Relaxed structures: InGa2Al3P6

One point defect at a time was put into InGa2Al3P6: Al vacancy (site 3 of 3); P vacancy (site 1 of 6); In-on-Ga antisite (site 2 of 2). The perfect cell has 36 atoms. Its lattice was held, and the atoms relaxed.

A neutral Al vacancy (site 3 of 3) in InGa2Al3P6 (Cm), 36-atom cell, spin-polarized, relaxed in PBEsol (VASP):
35
Lattice="-2.7597 -5.8577 -5.8599 -2.7597 5.8577 -5.8599 11.0585 0 0" pbc="T T T"
In 0.022 0 -11.707
Al 5.545 0 -11.69
Ga -2.832 -1.945 -9.758
Ga -2.832 1.945 -9.758
Ga 2.81 -1.973 -9.685
P -1.499 0 -9.676
P 4.251 0 -9.667
Ga 2.81 1.973 -9.685
Al -0.048 -3.876 -7.762
Al 5.489 -3.855 -7.755
P 1.342 -1.932 -7.827
P 6.843 -1.82 -7.816
Al -0.044 0 -7.799
P 6.843 1.82 -7.816
P 1.342 1.932 -7.827
Al -0.048 3.876 -7.762
Al 5.489 3.855 -7.755
P 5.475 0 -7.716
P -1.45 -3.865 -5.832
P 4.229 -3.73 -5.774
Al 8.237 -1.89 -5.798
P -1.38 0 -5.789
Al 8.237 1.89 -5.798
P 4.229 3.73 -5.774
P -1.45 3.865 -5.832
In 2.842 -1.48 -5.728
In 2.842 1.48 -5.728
Ga 5.401 0 -3.984
P 1.237 -1.949 -3.751
P 6.885 -1.916 -3.84
Ga -0.103 0 -3.76
P 1.237 1.949 -3.751
P 6.885 1.916 -3.84
P 4.022 0 -2.016
P 9.577 0 -1.832

A neutral P vacancy (site 1 of 6) in InGa2Al3P6 (Cm), 36-atom cell, spin-polarized, relaxed in PBEsol (VASP):
35
Lattice="-2.7597 -5.8577 -5.8599 -2.7597 5.8577 -5.8599 11.0585 0 0" pbc="T T T"
Al 5.531 0 -11.654
Ga -2.798 -1.949 -9.763
Ga -2.798 1.949 -9.763
P -1.475 0 -9.733
P 4.156 0 -9.665
P 1.328 -1.943 -7.913
Al -0.036 0 -7.854
P 1.328 1.943 -7.913
Al 5.549 -3.887 -7.794
P 6.923 -1.948 -7.784
P 6.923 1.948 -7.784
Al 5.549 3.887 -7.794
Al 5.575 0 -7.701
P -1.375 -3.921 -5.855
P 4.218 -3.733 -5.863
Al -2.728 -1.956 -5.855
In 2.828 -1.514 -5.855
In 2.828 1.514 -5.855
Al -2.728 1.956 -5.855
P 4.218 3.733 -5.863
P -1.375 3.921 -5.855
P -1.359 0 -5.84
Ga 5.639 0 -4.068
Ga 5.544 -3.898 -3.919
P 6.957 -1.977 -3.907
P 6.957 1.977 -3.907
Ga 5.544 3.898 -3.919
P 1.282 -1.936 -3.829
Ga -0.073 0 -3.818
P 1.282 1.936 -3.829
P 4.099 0 -2.204
Al 2.741 -1.948 -1.968
Al 2.741 1.948 -1.968
P 9.632 0 -1.867
In 5.533 0 -0.077

A neutral In-on-Ga antisite (site 2 of 2) in InGa2Al3P6 (Cm), 36-atom cell, relaxed in PBEsol (VASP):
36
Lattice="-2.7597 -5.8577 -5.8599 -2.7597 5.8577 -5.8599 11.0585 0 0" pbc="T T T"
Al 5.548 0 -11.674
Ga 2.831 -1.95 -9.757
Ga 2.831 1.95 -9.757
Ga -2.816 -1.927 -9.748
P -1.488 0 -9.72
P 4.189 0 -9.719
Ga -2.816 1.927 -9.748
P 1.328 -1.939 -7.924
Al -0.042 0 -7.865
P 1.328 1.939 -7.924
Al -0.017 -3.885 -7.805
P 6.912 -1.963 -7.812
Al 5.59 0 -7.816
P 6.912 1.963 -7.812
Al -0.017 3.885 -7.805
P -1.467 0 -5.97
P 4.314 -3.91 -5.86
In 2.782 -1.956 -5.867
Al 8.277 -1.97 -5.872
P 4.322 0 -5.854
In 2.782 1.956 -5.867
Al 8.277 1.97 -5.872
P 4.314 3.91 -5.86
P -1.383 -3.903 -5.847
P -1.383 3.903 -5.847
P 6.944 -1.95 -3.889
In -0.055 0 -3.894
Ga 5.589 0 -3.897
P 6.944 1.95 -3.889
P 1.347 -2.065 -3.823
P 1.347 2.065 -3.823
P 4.062 0 -2.088
Al 8.326 -1.957 -1.964
Al 8.326 1.957 -1.964
P 9.617 0 -1.82
In 5.514 0 -0.024
